Relaxed structures: Mo2S3Se

In Mo2S3Se, every Mo atom was replaced by Hf, W or Re. Each began in the structure of Mo2S3Se, and the atoms and the lattice relaxed within its symmetry.

Mo2S3Se (R3m), relaxed in r2SCAN+D3(BJ) (our DFT code):
{"group": "R3m", "cell": {"a": 3.203, "c": 74.817}, "sites": [["Mo", "3a", 0, 0, 0.2519], ["Mo", "3a", 0, 0, 0.5003], ["Mo", "3a", 0, 0, 0.7481], ["Mo", "3a", 0, 0, 0], ["S", "3a", 0, 0, 0.1463], ["S", "3a", 0, 0, 0.1875], ["S", "3a", 0, 0, 0.3943], ["S", "3a", 0, 0, 0.646], ["S", "3a", 0, 0, 0.6872], ["S", "3a", 0, 0, 0.939], ["Se", "3a", 0, 0, 0.4375], ["Se", "3a", 0, 0, 0.8958]]}

Mo2S3Se (R3m), relaxed in rVV10 (our DFT code):
{"group": "R3m", "cell": {"a": 3.252, "c": 75.199}, "sites": [["Mo", "3a", 0, 0, 0], ["Mo", "3a", 0, 0, 0.252], ["Mo", "3a", 0, 0, 0.4997], ["Mo", "3a", 0, 0, 0.748], ["S", "3a", 0, 0, 0.0607], ["S", "3a", 0, 0, 0.3126], ["S", "3a", 0, 0, 0.3542], ["S", "3a", 0, 0, 0.606], ["S", "3a", 0, 0, 0.8123], ["S", "3a", 0, 0, 0.8539], ["Se", "3a", 0, 0, 0.1044], ["Se", "3a", 0, 0, 0.5623]]}

Mo2S3Se (R3m), relaxed in vdW-DF3-opt2 (Quantum ESPRESSO):
{"group": "R3m", "cell": {"a": 3.199, "c": 74.4}, "sites": [["Mo", "3a", 0, 0, 0], ["Mo", "3a", 0, 0, 0.2521], ["Mo", "3a", 0, 0, 0.4997], ["Mo", "3a", 0, 0, 0.748], ["S", "3a", 0, 0, 0.0606], ["S", "3a", 0, 0, 0.3125], ["S", "3a", 0, 0, 0.3543], ["S", "3a", 0, 0, 0.6061], ["S", "3a", 0, 0, 0.8121], ["S", "3a", 0, 0, 0.854], ["Se", "3a", 0, 0, 0.1044], ["Se", "3a", 0, 0, 0.5623]]}

Hf2S3Se (R3m), relaxed in rVV10 (our DFT code):
{"group": "R3m", "cell": {"a": 3.595, "c": 74.805}, "sites": [["Hf", "3a", 0, 0, 0], ["Hf", "3a", 0, 0, 0.252], ["Hf", "3a", 0, 0, 0.4998], ["Hf", "3a", 0, 0, 0.7478], ["S", "3a", 0, 0, 0.0609], ["S", "3a", 0, 0, 0.3124], ["S", "3a", 0, 0, 0.3543], ["S", "3a", 0, 0, 0.6057], ["S", "3a", 0, 0, 0.8122], ["S", "3a", 0, 0, 0.8542], ["Se", "3a", 0, 0, 0.1047], ["Se", "3a", 0, 0, 0.5618]]}

W2S3Se (R3m), relaxed in r2SCAN+D3(BJ) (our DFT code):
{"group": "R3m", "cell": {"a": 3.2, "c": 75.394}, "sites": [["S", "3a", 0, 0, 0.1464], ["S", "3a", 0, 0, 0.1875], ["S", "3a", 0, 0, 0.3944], ["S", "3a", 0, 0, 0.6461], ["S", "3a", 0, 0, 0.6872], ["S", "3a", 0, 0, 0.9389], ["Se", "3a", 0, 0, 0.4374], ["Se", "3a", 0, 0, 0.8959], ["W", "3a", 0, 0, 0.2519], ["W", "3a", 0, 0, 0.5003], ["W", "3a", 0, 0, 0.7481], ["W", "3a", 0, 0, 0]]}

W2S3Se (R3m), relaxed in rVV10 (our DFT code):
{"group": "R3m", "cell": {"a": 3.249, "c": 75.743}, "sites": [["S", "3a", 0, 0, 0.1462], ["S", "3a", 0, 0, 0.1877], ["S", "3a", 0, 0, 0.3941], ["S", "3a", 0, 0, 0.6459], ["S", "3a", 0, 0, 0.6874], ["S", "3a", 0, 0, 0.9392], ["Se", "3a", 0, 0, 0.4377], ["Se", "3a", 0, 0, 0.8956], ["W", "3a", 0, 0, 0.252], ["W", "3a", 0, 0, 0.5003], ["W", "3a", 0, 0, 0.748], ["W", "3a", 0, 0, 0]]}

Re2S3Se (R3m), unstable to distortion according to a learned potential, relaxed in r2SCAN+D3(BJ) (our DFT code):
{"group": "R3m", "cell": {"a": 3.305, "c": 71.404}, "sites": [["Re", "3a", 0, 0, 0.252], ["Re", "3a", 0, 0, 0.4999], ["Re", "3a", 0, 0, 0.7479], ["Re", "3a", 0, 0, 0.9999], ["S", "3a", 0, 0, 0.0616], ["S", "3a", 0, 0, 0.3132], ["S", "3a", 0, 0, 0.3533], ["S", "3a", 0, 0, 0.6051], ["S", "3a", 0, 0, 0.8131], ["S", "3a", 0, 0, 0.8533], ["Se", "3a", 0, 0, 0.1041], ["Se", "3a", 0, 0, 0.5626]]}

Re2S3Se (R3m), unstable to distortion according to a learned potential, relaxed in rVV10 (our DFT code):
{"group": "R3m", "cell": {"a": 3.273, "c": 73.958}, "sites": [["Re", "3a", 0, 0, 0.2531], ["Re", "3a", 0, 0, 0.4997], ["Re", "3a", 0, 0, 0.747], ["Re", "3a", 0, 0, 0], ["S", "3a", 0, 0, 0.0605], ["S", "3a", 0, 0, 0.313], ["S", "3a", 0, 0, 0.3536], ["S", "3a", 0, 0, 0.6064], ["S", "3a", 0, 0, 0.8124], ["S", "3a", 0, 0, 0.8536], ["Se", "3a", 0, 0, 0.1048], ["Se", "3a", 0, 0, 0.562]]}

Re2S3Se (R3m), unstable to distortion according to a learned potential, relaxed in vdW-DF3-opt2 (Quantum ESPRESSO) (doubtful: it relaxed to a cell whose proportions differ from the given one's by over 8%):
{"group": "R3m", "cell": {"a": 3.148, "c": 75.045}, "sites": [["Re", "3a", 0, 0, 0.2527], ["Re", "3a", 0, 0, 0.5004], ["Re", "3a", 0, 0, 0.7473], ["Re", "3a", 0, 0, 0.9999], ["S", "3a", 0, 0, 0.146], ["S", "3a", 0, 0, 0.188], ["S", "3a", 0, 0, 0.3938], ["S", "3a", 0, 0, 0.6454], ["S", "3a", 0, 0, 0.6874], ["S", "3a", 0, 0, 0.9396], ["Se", "3a", 0, 0, 0.4386], ["Se", "3a", 0, 0, 0.8948]]}

Hf2S3Se (R3m), held on the lattice of Mo2S3Se, relaxed in r2SCAN+D3(BJ) (our DFT code):
{"group": "R3m", "cell": {"a": 3.203, "c": 74.807}, "sites": [["Hf", "3a", 0, 0, 0.2525], ["Hf", "3a", 0, 0, 0.5003], ["Hf", "3a", 0, 0, 0.7477], ["Hf", "3a", 0, 0, 0.9999], ["S", "3a", 0, 0, 0.1451], ["S", "3a", 0, 0, 0.1888], ["S", "3a", 0, 0, 0.3929], ["S", "3a", 0, 0, 0.6447], ["S", "3a", 0, 0, 0.6884], ["S", "3a", 0, 0, 0.9405], ["Se", "3a", 0, 0, 0.4391], ["Se", "3a", 0, 0, 0.8942]]}

Hf2S3Se (R3m), held on the lattice of Mo2S3Se, relaxed in rVV10 (our DFT code):
{"group": "R3m", "cell": {"a": 3.252, "c": 75.193}, "sites": [["Hf", "3a", 0, 0, 0.0001], ["Hf", "3a", 0, 0, 0.2527], ["Hf", "3a", 0, 0, 0.4997], ["Hf", "3a", 0, 0, 0.7472], ["S", "3a", 0, 0, 0.0591], ["S", "3a", 0, 0, 0.3115], ["S", "3a", 0, 0, 0.3555], ["S", "3a", 0, 0, 0.6075], ["S", "3a", 0, 0, 0.8111], ["S", "3a", 0, 0, 0.8551], ["Se", "3a", 0, 0, 0.1061], ["Se", "3a", 0, 0, 0.5605]]}
